Relaxed structures: Pd5Au

In Pd5Au, every Au atom was replaced by Ni, Zn or Hg. Each began in the structure of Pd5Au, and the atoms and the lattice relaxed within its symmetry.

Pd5Au (C2/m), relaxed in PBEsol:
{"group": "C2/m", "cell": {"a": 4.788, "b": 8.291, "c": 4.792, "beta": 109.51}, "sites": [["Au", "2d", 0, 0.5, 0.5], ["Pd", "2a", 0, 0, 0], ["Pd", "4g", 0, 0.3318, 0], ["Pd", "4h", 0, 0.1664, 0.5]]}

Pd5Au (C2/m), relaxed in HSE06:
{"group": "C2/m", "cell": {"a": 4.948, "b": 8.178, "c": 4.964, "beta": 113.17}, "sites": [["Au", "2d", 0, 0.5, 0.5], ["Pd", "2a", 0, 0, 0], ["Pd", "4g", 0, 0.3333, 0], ["Pd", "4h", 0, 0.1651, 0.5]]}

Pd5Hg (C2/m), relaxed in HSE06:
{"group": "C2/m", "cell": {"a": 4.91, "b": 8.384, "c": 4.917, "beta": 110.93}, "sites": [["Hg", "2d", 0, 0.5, 0.5], ["Pd", "2a", 0, 0, 0], ["Pd", "4g", 0, 0.3317, 0], ["Pd", "4h", 0, 0.166, 0.5]]}

Pd5Ni (C2/m), held on the lattice of Pd5Au, spin-polarized, relaxed in PBEsol:
{"group": "C2/m", "cell": {"a": 4.787, "b": 8.292, "c": 4.792, "beta": 109.51}, "sites": [["Ni", "2d", 0, 0.5, 0.5], ["Pd", "2a", 0, 0, 0], ["Pd", "4g", 0, 0.3364, 0], ["Pd", "4h", 0, 0.1669, 0.5]]}

Pd5Ni (C2/m), held on the lattice of Pd5Au, spin-polarized, relaxed in HSE06:
{"group": "C2/m", "cell": {"a": 4.947, "b": 8.179, "c": 4.964, "beta": 113.17}, "sites": [["Ni", "2d", 0, 0.5, 0.5], ["Pd", "2a", 0, 0, 0], ["Pd", "4g", 0, 0.3351, 0], ["Pd", "4h", 0, 0.1707, 0.5]]}
